Relaxed structures: Ni3CuO

In Ni3CuO, one Cu atom in 8 was replaced by Ag or Cd. All runs used one cell of 40 atoms, in which the atoms and the lattice relaxed.

Ni3CuO (Pm-3m), relaxed in r2SCAN (our DFT code):
{"group": "Pm-3m", "cell": {"a": 3.734}, "sites": [["Cu", "1a", 0, 0, 0], ["Ni", "3c", 0, 0.5, 0.5], ["O", "1b", 0.5, 0.5, 0.5]]}

Ni3CuO (Pm-3m), relaxed in OFR2 (VASP):
{"group": "Pm-3m", "cell": {"a": 3.726}, "sites": [["Cu", "1a", 0, 0, 0], ["Ni", "3c", 0, 0.5, 0.5], ["O", "1b", 0.5, 0.5, 0.5]]}

Ni3CuO (Pm-3m), relaxed in r2SCAN+rVV10 (our DFT code):
{"group": "Pm-3m", "cell": {"a": 3.721}, "sites": [["Cu", "1a", 0, 0, 0], ["Ni", "3c", 0, 0.5, 0.5], ["O", "1b", 0.5, 0.5, 0.5]]}

Ni3CuO (Pm-3m), relaxed in HSE06 (our DFT code):
{"group": "Pm-3m", "cell": {"a": 3.749}, "sites": [["Cu", "1a", 0, 0, 0], ["Ni", "3c", 0, 0.5, 0.5], ["O", "1b", 0.5, 0.5, 0.5]]}

Ag substituting for Cu in Ni3CuO (Pm-3m), 1 in 8, relaxed in r2SCAN (our DFT code):
{"group": "Pm-3m", "cell": {"a": 7.492}, "sites": [["Ag", "1a", 0, 0, 0], ["Cu", "1b", 0.5, 0.5, 0.5], ["Cu", "3c", 0, 0.5, 0.5], ["Cu", "3d", 0, 0, 0.5], ["Ni", "12i", 0, 0.255, 0.255], ["Ni", "12j", 0.2511, 0.2511, 0.5], ["O", "8g", 0.25, 0.25, 0.25]]}

Ag substituting for Cu in Ni3CuO (Pm-3m), 1 in 8, relaxed in PBEsol (our DFT code):
{"group": "Pm-3m", "cell": {"a": 7.455}, "sites": [["Ag", "1a", 0, 0, 0], ["Cu", "1b", 0.5, 0.5, 0.5], ["Cu", "3c", 0, 0.5, 0.5], ["Cu", "3d", 0, 0, 0.5], ["Ni", "12i", 0, 0.255, 0.255], ["Ni", "12j", 0.2511, 0.2511, 0.5], ["O", "8g", 0.2501, 0.2501, 0.2501]]}

Ag substituting for Cu in Ni3CuO (Pm-3m), 1 in 8, relaxed in OFR2 (VASP):
{"group": "Pm-3m", "cell": {"a": 7.474}, "sites": [["Ag", "1a", 0, 0, 0], ["Cu", "1b", 0.5, 0.5, 0.5], ["Cu", "3c", 0, 0.5, 0.5], ["Cu", "3d", 0, 0, 0.5], ["Ni", "12i", 0, 0.255, 0.255], ["Ni", "12j", 0.2512, 0.2512, 0.5], ["O", "8g", 0.2499, 0.2499, 0.2499]]}

Ag substituting for Cu in Ni3CuO (Pm-3m), 1 in 8, relaxed in r2SCAN+rVV10 (our DFT code):
{"group": "Pm-3m", "cell": {"a": 7.464}, "sites": [["Ag", "1a", 0, 0, 0], ["Cu", "1b", 0.5, 0.5, 0.5], ["Cu", "3c", 0, 0.5, 0.5], ["Cu", "3d", 0, 0, 0.5], ["Ni", "12i", 0, 0.2549, 0.2549], ["Ni", "12j", 0.2511, 0.2511, 0.5], ["O", "8g", 0.2501, 0.2501, 0.2501]]}

Cd substituting for Cu in Ni3CuO (Pm-3m), 1 in 8, relaxed in r2SCAN (our DFT code):
{"group": "Pm-3m", "cell": {"a": 7.501}, "sites": [["Cd", "1a", 0, 0, 0], ["Cu", "1b", 0.5, 0.5, 0.5], ["Cu", "3c", 0, 0.5, 0.5], ["Cu", "3d", 0, 0, 0.5], ["Ni", "12i", 0, 0.2548, 0.2548], ["Ni", "12j", 0.2511, 0.2511, 0.5], ["O", "8g", 0.251, 0.251, 0.251]]}

Cd substituting for Cu in Ni3CuO (Pm-3m), 1 in 8, relaxed in PBEsol (our DFT code):
{"group": "Pm-3m", "cell": {"a": 7.468}, "sites": [["Cd", "1a", 0, 0, 0], ["Cu", "1b", 0.5, 0.5, 0.5], ["Cu", "3c", 0, 0.5, 0.5], ["Cu", "3d", 0, 0, 0.5], ["Ni", "12i", 0, 0.2548, 0.2548], ["Ni", "12j", 0.2508, 0.2508, 0.5], ["O", "8g", 0.2508, 0.2508, 0.2508]]}

Cd substituting for Cu in Ni3CuO (Pm-3m), 1 in 8, relaxed in OFR2 (VASP):
{"group": "Pm-3m", "cell": {"a": 7.484}, "sites": [["Cd", "1a", 0, 0, 0], ["Cu", "1b", 0.5, 0.5, 0.5], ["Cu", "3c", 0, 0.5, 0.5], ["Cu", "3d", 0, 0, 0.5], ["Ni", "12i", 0, 0.255, 0.255], ["Ni", "12j", 0.2509, 0.2509, 0.5], ["O", "8g", 0.2509, 0.2509, 0.2509]]}

Cd substituting for Cu in Ni3CuO (Pm-3m), 1 in 8, relaxed in r2SCAN+rVV10 (our DFT code):
{"group": "Pm-3m", "cell": {"a": 7.473}, "sites": [["Cd", "1a", 0, 0, 0], ["Cu", "1b", 0.5, 0.5, 0.5], ["Cu", "3c", 0, 0.5, 0.5], ["Cu", "3d", 0, 0, 0.5], ["Ni", "12i", 0, 0.2548, 0.2548], ["Ni", "12j", 0.2506, 0.2506, 0.5], ["O", "8g", 0.251, 0.251, 0.251]]}
